Relaxed structures: AgAlO2

In AgAlO2, one Ag atom in 8 was replaced by Li or Mo. All runs used one cell of 32 atoms, in which the atoms and the lattice relaxed.

AgAlO2 (P63/mmc), relaxed in r2SCAN+D3(BJ)-ATM:
{"group": "P6_3/mmc", "cell": {"a": 2.873, "c": 12.24}, "sites": [["Ag", "2d", "1/3", "2/3", 0.75], ["Al", "2a", 0, 0, 0], ["O", "4f", "1/3", "2/3", 0.578]]}

Li substituting for Ag in AgAlO2 (P63/mmc), 1 in 8, relaxed in HSE06:
{"group": "P-6m2", "cell": {"a": 5.767, "c": 12.094}, "sites": [["Ag", "1f", "2/3", "1/3", 0.5], ["Ag", "3j", 0.0005, 0.5002, 0], ["Ag", "3k", 0.1665, 0.3329, 0.5], ["Al", "2h", "1/3", "2/3", 0.2494], ["Al", "6n", 0.33, 0.165, 0.2467], ["Li", "1a", 0, 0, 0], ["O", "2g", 0, 0, 0.1635], ["O", "2i", "2/3", "1/3", 0.3259], ["O", "6n", 0.0009, 0.5004, 0.1697], ["O", "6n", 0.1662, 0.3324, 0.3263]]}

Li substituting for Ag in AgAlO2 (P63/mmc), 1 in 8, relaxed in PBEsol:
{"group": "P-6m2", "cell": {"a": 5.76, "c": 12.073}, "sites": [["Ag", "1f", "2/3", "1/3", 0.5], ["Ag", "3j", 0.0006, 0.5003, 0], ["Ag", "3k", 0.1665, 0.3331, 0.5], ["Al", "2h", "1/3", "2/3", 0.2497], ["Al", "6n", 0.3296, 0.1648, 0.2468], ["Li", "1a", 0, 0, 0], ["O", "2g", 0, 0, 0.1638], ["O", "2i", "2/3", "1/3", 0.3262], ["O", "6n", 0.001, 0.5005, 0.1691], ["O", "6n", 0.1664, 0.3329, 0.327]]}

Li substituting for Ag in AgAlO2 (P63/mmc), 1 in 8, relaxed in r2SCAN:
{"group": "P-6m2", "cell": {"a": 5.754, "c": 12.133}, "sites": [["Ag", "1f", "2/3", "1/3", 0.5], ["Ag", "3j", 0.0005, 0.5003, 0], ["Ag", "3k", 0.1665, 0.333, 0.5], ["Al", "2h", "1/3", "2/3", 0.2495], ["Al", "6n", 0.3299, 0.1649, 0.2466], ["Li", "1a", 0, 0, 0], ["O", "2g", 0, 0, 0.1637], ["O", "2i", "2/3", "1/3", 0.3257], ["O", "6n", 0.0009, 0.5005, 0.1697], ["O", "6n", 0.1662, 0.3325, 0.3261]]}

Li substituting for Ag in AgAlO2 (P63/mmc), 1 in 8, relaxed in r2SCAN+D3(BJ)-ATM:
{"group": "P-6m2", "cell": {"a": 5.741, "c": 12.111}, "sites": [["Ag", "1f", "2/3", "1/3", 0.5], ["Ag", "3j", 0.0005, 0.5003, 0], ["Ag", "3k", 0.1665, 0.3329, 0.5], ["Al", "2h", "1/3", "2/3", 0.2495], ["Al", "6n", 0.3299, 0.1649, 0.2466], ["Li", "1a", 0, 0, 0], ["O", "2g", 0, 0, 0.1634], ["O", "2i", "2/3", "1/3", 0.3258], ["O", "6n", 0.0009, 0.5005, 0.1696], ["O", "6n", 0.1662, 0.3324, 0.3262]]}

Mo substituting for Ag in AgAlO2 (P63/mmc), 1 in 8, spin-polarized, relaxed in HSE06:
{"group": "P-6m2", "cell": {"a": 5.782, "c": 12.274}, "sites": [["Ag", "1f", "2/3", "1/3", 0.5], ["Ag", "3j", 0.5001, 0.0002, 0], ["Ag", "3k", 0.1666, 0.3331, 0.5], ["Al", "2h", "1/3", "2/3", 0.2507], ["Al", "6n", 0.3339, 0.167, 0.2513], ["Mo", "1a", 0, 0, 0], ["O", "2g", 0, 0, 0.1718], ["O", "2i", "2/3", "1/3", 0.329], ["O", "6n", 0.1663, 0.3325, 0.3285], ["O", "6n", 0.5001, 0.0002, 0.1738]]}

Mo substituting for Ag in AgAlO2 (P63/mmc), 1 in 8, spin-polarized, relaxed in PBEsol:
{"group": "P-6m2", "cell": {"a": 5.76, "c": 12.239}, "sites": [["Ag", "1f", "2/3", "1/3", 0.5], ["Ag", "3j", 0.5001, 0.0002, 0], ["Ag", "3k", 0.1665, 0.333, 0.5], ["Al", "2h", "1/3", "2/3", 0.2505], ["Al", "6n", 0.334, 0.167, 0.251], ["Mo", "1a", 0, 0, 0], ["O", "2g", 0, 0, 0.17], ["O", "2i", "2/3", "1/3", 0.3295], ["O", "6n", 0.1661, 0.3322, 0.3287], ["O", "6n", 0.5001, 0.0002, 0.173]]}

Mo substituting for Ag in AgAlO2 (P63/mmc), 1 in 8, spin-polarized, relaxed in r2SCAN:
{"group": "P-6m2", "cell": {"a": 5.768, "c": 12.318}, "sites": [["Ag", "1f", "2/3", "1/3", 0.5], ["Ag", "3j", 0.5001, 0.0002, 0], ["Ag", "3k", 0.1666, 0.3331, 0.5], ["Al", "2h", "1/3", "2/3", 0.2508], ["Al", "6n", 0.3338, 0.1669, 0.2514], ["Mo", "1a", 0, 0, 0], ["O", "2g", 0, 0, 0.172], ["O", "2i", "2/3", "1/3", 0.3289], ["O", "6n", 0.1663, 0.3326, 0.3284], ["O", "6n", 0.5001, 0.0001, 0.1739]]}

Mo substituting for Ag in AgAlO2 (P63/mmc), 1 in 8, spin-polarized, relaxed in r2SCAN+D3(BJ)-ATM:
{"group": "P-6m2", "cell": {"a": 5.754, "c": 12.297}, "sites": [["Ag", "1f", "2/3", "1/3", 0.5], ["Ag", "3j", 0.5001, 0.0001, 0], ["Ag", "3k", 0.1666, 0.3332, 0.5], ["Al", "2h", "1/3", "2/3", 0.2508], ["Al", "6n", 0.3338, 0.1669, 0.2513], ["Mo", "1a", 0, 0, 0], ["O", "2g", 0, 0, 0.172], ["O", "2i", "2/3", "1/3", 0.329], ["O", "6n", 0.1663, 0.3326, 0.3285], ["O", "6n", 0.5001, 0.0001, 0.1738]]}
